Relaxed structures: InGa3N4

In InGa3N4, every In atom was replaced by Al or Y. Each began in the structure of InGa3N4, and the atoms and the lattice relaxed within its symmetry.

InGa3N4 (I-42m), relaxed in r2SCAN+D3(BJ) (our DFT code):
{"group": "I-42m", "cell": {"a": 4.616, "c": 9.172}, "sites": [["Ga", "2b", 0, 0, 0.5], ["Ga", "4d", 0, 0.5, 0.25], ["In", "2a", 0, 0, 0], ["N", "8i", 0.2321, 0.2321, 0.3675]]}

InGa3N4 (I-42m), relaxed in LDA (SIESTA):
{"group": "I-42m", "cell": {"a": 4.6, "c": 9.144}, "sites": [["Ga", "2b", 0, 0, 0.5], ["Ga", "4d", 0, 0.5, 0.25], ["In", "2a", 0, 0, 0], ["N", "8i", 0.2323, 0.2323, 0.3676]]}

AlGa3N4 (I-42m), relaxed in r2SCAN+D3(BJ) (our DFT code):
{"group": "I-42m", "cell": {"a": 4.453, "c": 8.901}, "sites": [["Al", "2a", 0, 0, 0], ["Ga", "2b", 0, 0, 0.5], ["Ga", "4d", 0, 0.5, 0.25], ["N", "8i", 0.2439, 0.2439, 0.8777]]}

AlGa3N4 (I-42m), relaxed in LDA (SIESTA):
{"group": "I-42m", "cell": {"a": 4.437, "c": 8.869}, "sites": [["Al", "2a", 0, 0, 0], ["Ga", "2b", 0, 0, 0.5], ["Ga", "4d", 0, 0.5, 0.25], ["N", "8i", 0.2439, 0.2439, 0.8777]]}

YGa3N4 (I-42m), relaxed in r2SCAN (our DFT code):
{"group": "I-42m", "cell": {"a": 4.738, "c": 9.167}, "sites": [["Ga", "2b", 0, 0, 0.5], ["Ga", "4d", 0, 0.5, 0.25], ["N", "8i", 0.2254, 0.2254, 0.3646], ["Y", "2a", 0, 0, 0]]}

YGa3N4 (I-42m), relaxed in PBEsol (our DFT code):
{"group": "I-42m", "cell": {"a": 4.725, "c": 9.17}, "sites": [["Ga", "2b", 0, 0, 0.5], ["Ga", "4d", 0, 0.5, 0.25], ["N", "8i", 0.2262, 0.2262, 0.365], ["Y", "2a", 0, 0, 0]]}

YGa3N4 (I-42m), relaxed in r2SCAN+D3(BJ) (our DFT code):
{"group": "I-42m", "cell": {"a": 4.725, "c": 9.128}, "sites": [["Ga", "2b", 0, 0, 0.5], ["Ga", "4d", 0, 0.5, 0.25], ["N", "8i", 0.2253, 0.2253, 0.3645], ["Y", "2a", 0, 0, 0]]}

YGa3N4 (I-42m), relaxed in LDA (SIESTA):
{"group": "I-42m", "cell": {"a": 4.704, "c": 9.104}, "sites": [["Ga", "2b", 0, 0, 0.5], ["Ga", "4d", 0, 0.5, 0.25], ["N", "8i", 0.2264, 0.2264, 0.3651], ["Y", "2a", 0, 0, 0]]}

YGa3N4 (I-42m), held on the lattice of InGa3N4, relaxed in r2SCAN (our DFT code):
{"group": "I-42m", "cell": {"a": 4.629, "c": 9.201}, "sites": [["Ga", "2b", 0, 0, 0.5], ["Ga", "4d", 0, 0.5, 0.25], ["N", "8i", 0.225, 0.225, 0.3643], ["Y", "2a", 0, 0, 0]]}

YGa3N4 (I-42m), held on the lattice of InGa3N4, relaxed in PBEsol (our DFT code):
{"group": "I-42m", "cell": {"a": 4.625, "c": 9.199}, "sites": [["Ga", "2b", 0, 0, 0.5], ["Ga", "4d", 0, 0.5, 0.25], ["N", "8i", 0.2258, 0.2258, 0.3647], ["Y", "2a", 0, 0, 0]]}

YGa3N4 (I-42m), held on the lattice of InGa3N4, relaxed in r2SCAN+D3(BJ) (our DFT code):
{"group": "I-42m", "cell": {"a": 4.616, "c": 9.172}, "sites": [["Ga", "2b", 0, 0, 0.5], ["Ga", "4d", 0, 0.5, 0.25], ["N", "8i", 0.2249, 0.2249, 0.3643], ["Y", "2a", 0, 0, 0]]}

YGa3N4 (I-42m), held on the lattice of InGa3N4, relaxed in LDA (SIESTA):
{"group": "I-42m", "cell": {"a": 4.6, "c": 9.144}, "sites": [["Ga", "2b", 0, 0, 0.5], ["Ga", "4d", 0, 0.5, 0.25], ["N", "8i", 0.226, 0.226, 0.3648], ["Y", "2a", 0, 0, 0]]}
